Relaxed structures: Sc3As2Se

In Sc3As2Se, a fraction x of the Se atoms was replaced by S. Every composition used one cell of 12 atoms with 2 of these sites, and the atoms and the lattice relaxed.

Sc6As4SeS (C2), relaxed in PBEsol (VASP):
{"group": "C2", "cell": {"a": 6.588, "b": 11.391, "c": 6.581, "beta": 109.52}, "sites": [["As", "2a", 0, 0.4151, 0], ["As", "2a", 0, 0.7498, 0], ["As", "2b", 0, 0.583, 0.5], ["As", "2b", 0, 0.916, 0.5], ["S", "2a", 0, 0.0846, 0], ["Sc", "4c", 0.244, 0.9207, 0.2446], ["Sc", "4c", 0.2473, 0.7489, 0.7546], ["Sc", "4c", 0.2478, 0.5807, 0.2475], ["Se", "2b", 0, 0.251, 0.5]]}

Sc3As2S (C2/c), relaxed in PBEsol (VASP):
{"group": "C2/c", "cell": {"a": 6.54, "b": 11.309, "c": 6.53, "beta": 109.45}, "sites": [["As", "4e", 0, 0.0832, 0.75], ["As", "4e", 0, 0.2489, 0.25], ["S", "4e", 0, 0.416, 0.75], ["Sc", "4c", 0.25, 0.25, 0], ["Sc", "8f", 0.2462, 0.4177, 0.4981]]}
